Relaxed structures: AlBN2

Films of AlBN2 with (11-20) faces were cut to different thicknesses. Each has the bulk's composition, and bare surfaces. Indices refer to the conventional cell of the ordered crystal (R3m). On the cubic axes of the simpler crystal in which B and Al aren't told apart, (11-20) is of the type {110}. The in-plane lattice was held at the bulk's, and all atoms relaxed.

The (11-20) surface of AlBN2 (R3m), 4.3 Å film, relaxed in PBE (VASP):
12
Lattice="4.9719 0 0 -1.6521 4.6811 0 0 0 15.866" pbc="T T F"
N 2.706 1.817 6.388
Al 2.444 0.035 6.528
N -0.851 3.935 6.639
B 3.928 2.473 6.793
N -0.092 1.668 7.933
Al 1.679 2.316 7.933
N 1.867 4.136 7.933
B 3.323 4.617 7.933
B 3.928 2.473 9.073
N -0.851 3.935 9.227
Al 2.444 0.035 9.338
N 2.706 1.817 9.478

The (11-20) surface of AlBN2 (R3m), 5.7 Å film, relaxed in PBE (VASP):
16
Lattice="4.9719 0 0 -1.6521 4.6811 0 0 0 17.2991" pbc="T T F"
N 2.737 1.833 6.277
Al 2.313 0.112 6.505
B 4.006 2.371 6.739
N -0.873 3.869 6.716
B 4.788 0.079 7.337
N 0.076 1.546 7.349
Al 1.733 2.363 7.756
N 1.81 4.209 7.837
Al 2.559 0.022 9.544
N 2.636 1.868 9.462
N -0.75 3.887 9.95
B 3.962 2.42 9.962
B 4.833 0.031 10.56
N -0.047 1.529 10.583
Al 1.487 2.453 10.794
N 1.911 4.174 11.022

The (11-20) surface of AlBN2 (R3m), 7.2 Å film, relaxed in PBE (VASP):
20
Lattice="4.9719 0 0 -1.6521 4.6811 0 0 0 18.7321" pbc="T T F"
N 2.74 1.836 6.367
Al 2.437 0.065 6.528
N -0.825 3.941 6.786
B 3.946 2.459 6.902
Al 1.663 2.331 7.828
N 1.844 4.143 7.881
N -0.117 1.697 7.965
B 3.298 4.61 7.974
N 2.608 1.81 9.366
B 4.066 2.309 9.366
N -0.969 4.065 9.366
Al 0.845 4.654 9.366
N -0.117 1.697 10.767
B 3.298 4.61 10.758
Al 1.663 2.331 10.904
N 1.844 4.143 10.851
B 3.946 2.459 11.83
N -0.825 3.941 11.946
Al 2.437 0.065 12.204
N 2.74 1.836 12.365

The (11-20) surface of AlBN2 (R3m), 8.6 Å film, relaxed in PBE (VASP):
24
Lattice="4.9719 0 0 -1.6521 4.6811 0 0 0 20.1651" pbc="T T F"
N 2.764 1.841 6.348
Al 2.437 0.076 6.523
N -0.808 3.936 6.836
B 3.973 2.44 6.915
Al 1.675 2.343 7.791
N -0.085 1.668 7.923
N 1.843 4.152 7.875
B 3.289 4.64 7.956
N 2.607 1.809 9.328
B 4.044 2.319 9.449
N -0.979 4.055 9.447
Al 0.822 4.658 9.353
N -0.153 1.714 10.718
B 3.218 4.66 10.717
Al 1.648 2.317 10.812
N 1.781 4.149 10.837
B 4.115 2.299 12.209
N -0.911 4.009 12.242
N 2.669 1.812 12.29
Al 2.501 0.003 12.374
B 4.799 0.099 13.25
N 0.018 1.596 13.329
Al 1.611 2.416 13.642
N 1.938 4.182 13.817
